Relaxed structures: SnGe

Films of SnGe were cut with (0001), (10-10) or (10-11) faces. Hydrogen caps every broken bond. The in-plane lattice was held at the bulk's, and all atoms relaxed.

The (0001) surface of SnGe (P63/mmc), 14.1 Å film, hydrogen-capped, relaxed in r2SCAN:
10
Lattice="4.3283 0 0 -2.1642 3.7484 0 0 0 27.7949" pbc="T T F"
H 0 2.499 6.558
Sn 0 2.499 8.286
Ge 0 0 9.132
Ge 0 0 11.583
Sn 2.164 1.249 12.472
Sn 2.164 1.249 15.323
Ge 0 0 16.212
Ge 0 0 18.663
Sn 0 2.499 19.509
H 0 2.499 21.237

The (0001) surface of SnGe (P63/mmc), 14.1 Å film, hydrogen-capped, relaxed in PBEsol:
10
Lattice="4.3206 0 0 -2.1603 3.7418 0 0 0 27.7949" pbc="T T F"
H 0 2.495 6.57
Sn 0 2.495 8.305
Ge 0 0 9.148
Ge 0 0 11.596
Sn 2.16 1.247 12.478
Sn 2.16 1.247 15.317
Ge 0 0 16.199
Ge 0 0 18.647
Sn 0 2.495 19.489
H 0 2.495 21.225

The (10-10) surface of SnGe (P63/mmc), 11.2 Å film, hydrogen-capped, relaxed in r2SCAN:
32
Lattice="4.3283 0 0 0 14.1957 0 0 0 26.2766" pbc="T T F"
H 0 1.549 6.576
H 0 5.549 6.576
H 2.164 8.808 7.991
H 2.164 12.485 7.991
Sn 0 2.134 8.201
Sn 0 4.964 8.201
Ge 2.164 1.235 9.415
Ge 2.164 5.863 9.415
Ge 2.164 8.306 9.449
Ge 2.164 12.987 9.449
Sn 0 9.222 10.646
Sn 0 12.071 10.646
Sn 2.164 2.122 11.901
Sn 2.164 4.976 11.901
Ge 0 1.229 13.144
Ge 0 5.869 13.144
Ge 0 8.327 13.133
Ge 0 12.967 13.133
Sn 2.164 9.22 14.376
Sn 2.164 12.074 14.376
Sn 0 2.124 15.63
Sn 0 4.973 15.63
Ge 2.164 1.209 16.827
Ge 2.164 5.889 16.827
Ge 2.164 8.333 16.862
Ge 2.164 12.961 16.862
Sn 0 9.232 18.076
Sn 0 12.062 18.076
H 2.164 1.711 18.286
H 2.164 5.387 18.286
H 0 8.647 19.7
H 0 12.647 19.7

The (10-10) surface of SnGe (P63/mmc), 11.2 Å film, hydrogen-capped, relaxed in PBEsol:
32
Lattice="4.3206 0 0 0 14.1404 0 0 0 26.2766" pbc="T T F"
H 0 1.545 6.581
H 0 5.526 6.581
H 2.16 8.793 7.989
H 2.16 12.417 7.989
Sn 0 2.127 8.215
Sn 0 4.943 8.215
Ge 2.16 1.231 9.423
Ge 2.16 5.839 9.423
Ge 2.16 8.281 9.458
Ge 2.16 12.93 9.458
Sn 0 9.187 10.655
Sn 0 12.023 10.655
Sn 2.16 2.114 11.903
Sn 2.16 4.956 11.903
Ge 0 1.227 13.142
Ge 0 5.843 13.142
Ge 0 8.298 13.134
Ge 0 12.913 13.134
Sn 2.16 9.184 14.374
Sn 2.16 12.026 14.374
Sn 0 2.117 15.622
Sn 0 4.953 15.622
Ge 2.16 1.211 16.819
Ge 2.16 5.859 16.819
Ge 2.16 8.301 16.853
Ge 2.16 12.909 16.853
Sn 0 9.197 18.062
Sn 0 12.014 18.062
H 2.16 1.723 18.288
H 2.16 5.347 18.288
H 0 8.615 19.695
H 0 12.596 19.695

The (10-11) surface of SnGe (P63/mmc), 10.9 Å film, hydrogen-capped, relaxed in r2SCAN:
34
Lattice="4.3283 0 0 -2.1642 14.6823 0 0 0 25.7996" pbc="T T F"
H 2.164 12.004 6.749
H 2.164 14.465 6.864
H 0 5.618 6.96
H 2.164 9.119 7.497
Ge 2.164 13.196 7.717
H 0 1.816 7.998
Sn 0 5.497 8.682
Ge 2.164 9.03 9.036
Sn 0 12.959 9.185
Sn 0 2.775 9.432
Ge 2.164 6.663 9.627
Sn 0 10.222 9.954
Ge 2.164 2.177 10.821
Ge 0 14.464 11.359
Sn 2.164 6.418 12.252
Ge 0 9.968 12.578
Sn 2.164 13.903 12.786
Sn 2.164 3.662 13.014
Ge 0 7.597 13.222
Sn 2.164 11.146 13.547
Ge 0 3.101 14.44
Ge 0 0.706 14.978
Sn 0 7.343 15.845
Ge 2.164 10.902 16.172
Sn 2.164 0.107 16.367
Sn 0 4.605 16.615
Ge 2.164 8.535 16.763
Sn 0 12.068 17.118
H 2.164 1.067 17.801
Ge 2.164 4.369 18.082
H 2.164 8.446 18.302
H 0 11.947 18.84
H 2.164 3.1 18.936
H 2.164 5.561 19.051

The (10-11) surface of SnGe (P63/mmc), 10.9 Å film, hydrogen-capped, relaxed in PBEsol:
34
Lattice="4.3206 0 0 -2.1603 14.627 0 0 0 25.7996" pbc="T T F"
H 2.16 11.985 6.739
H 2.16 14.475 6.936
H 0 5.577 6.957
H 2.16 9.105 7.492
Ge 2.16 13.16 7.748
H 0 1.762 8.003
Sn 0 5.459 8.687
Ge 2.16 8.996 9.044
Sn 0 12.905 9.207
Sn 0 2.746 9.434
Ge 2.16 6.627 9.627
Sn 0 10.179 9.967
Ge 2.16 2.165 10.824
Ge 0 14.404 11.374
Sn 2.16 6.394 12.247
Ge 0 9.934 12.583
Sn 2.16 13.847 12.793
Sn 2.16 3.652 13.006
Ge 0 7.565 13.217
Sn 2.16 11.105 13.553
Ge 0 3.095 14.425
Ge 0 0.706 14.975
Sn 0 7.32 15.833
Ge 2.16 10.872 16.172
Sn 2.16 0.126 16.366
Sn 0 4.594 16.593
Ge 2.16 8.502 16.756
Sn 0 12.04 17.112
H 2.16 1.11 17.797
Ge 2.16 4.338 18.051
H 2.16 8.394 18.308
H 0 11.922 18.842
H 2.16 3.024 18.863
H 2.16 5.514 19.061
